Relaxed structures: Pb3S2Se

In Pb3S2Se, every Pb atom was replaced by Ge or Sn. Each began in the structure of Pb3S2Se, and the atoms and the lattice relaxed within its symmetry.

Pb3S2Se (P4/mmm), relaxed in PBEsol:
{"group": "P4/mmm", "cell": {"a": 4.224, "c": 17.913}, "sites": [["Pb", "1a", 0, 0, 0], ["Pb", "1d", 0.5, 0.5, 0.5], ["Pb", "2g", 0, 0, 0.3328], ["Pb", "2h", 0.5, 0.5, 0.1628], ["S", "1b", 0, 0, 0.5], ["S", "1c", 0.5, 0.5, 0], ["S", "2g", 0, 0, 0.1652], ["Se", "2h", 0.5, 0.5, 0.3317]]}

Ge3S2Se (P4/mmm), unstable to distortion according to a learned potential, relaxed in PBEsol:
{"group": "P4/mmm", "cell": {"a": 3.834, "c": 16.23}, "sites": [["Ge", "1a", 0, 0, 0], ["Ge", "1d", 0.5, 0.5, 0.5], ["Ge", "2g", 0, 0, 0.333], ["Ge", "2h", 0.5, 0.5, 0.1617], ["S", "1b", 0, 0, 0.5], ["S", "1c", 0.5, 0.5, 0], ["S", "2g", 0, 0, 0.1645], ["Se", "2h", 0.5, 0.5, 0.3316]]}

Sn3S2Se (P4/mmm), unstable to distortion according to a learned potential, relaxed in r2SCAN:
{"group": "P4/mmm", "cell": {"a": 4.158, "c": 17.628}, "sites": [["S", "1b", 0, 0, 0.5], ["S", "1c", 0.5, 0.5, 0], ["S", "2g", 0, 0, 0.1647], ["Se", "2h", 0.5, 0.5, 0.3317], ["Sn", "1a", 0, 0, 0], ["Sn", "1d", 0.5, 0.5, 0.5], ["Sn", "2g", 0, 0, 0.3327], ["Sn", "2h", 0.5, 0.5, 0.1622]]}

Sn3S2Se (P4/mmm), unstable to distortion according to a learned potential, relaxed in PBEsol:
{"group": "P4/mmm", "cell": {"a": 4.109, "c": 17.423}, "sites": [["S", "1b", 0, 0, 0.5], ["S", "1c", 0.5, 0.5, 0], ["S", "2g", 0, 0, 0.1649], ["Se", "2h", 0.5, 0.5, 0.3314], ["Sn", "1a", 0, 0, 0], ["Sn", "1d", 0.5, 0.5, 0.5], ["Sn", "2g", 0, 0, 0.3326], ["Sn", "2h", 0.5, 0.5, 0.1622]]}

Sn3S2Se (P4/mmm), held on the lattice of Pb3S2Se, relaxed in r2SCAN:
{"group": "P4/mmm", "cell": {"a": 4.276, "c": 18.132}, "sites": [["S", "1b", 0, 0, 0.5], ["S", "1c", 0.5, 0.5, 0], ["S", "2g", 0, 0, 0.1632], ["Se", "2h", 0.5, 0.5, 0.3323], ["Sn", "1a", 0, 0, 0], ["Sn", "1d", 0.5, 0.5, 0.5], ["Sn", "2g", 0, 0, 0.3334], ["Sn", "2h", 0.5, 0.5, 0.161]]}

Sn3S2Se (P4/mmm), held on the lattice of Pb3S2Se, relaxed in PBEsol:
{"group": "P4/mmm", "cell": {"a": 4.224, "c": 17.914}, "sites": [["S", "1b", 0, 0, 0.5], ["S", "1c", 0.5, 0.5, 0], ["S", "2g", 0, 0, 0.164], ["Se", "2h", 0.5, 0.5, 0.3318], ["Sn", "1a", 0, 0, 0], ["Sn", "1d", 0.5, 0.5, 0.5], ["Sn", "2g", 0, 0, 0.3329], ["Sn", "2h", 0.5, 0.5, 0.1617]]}
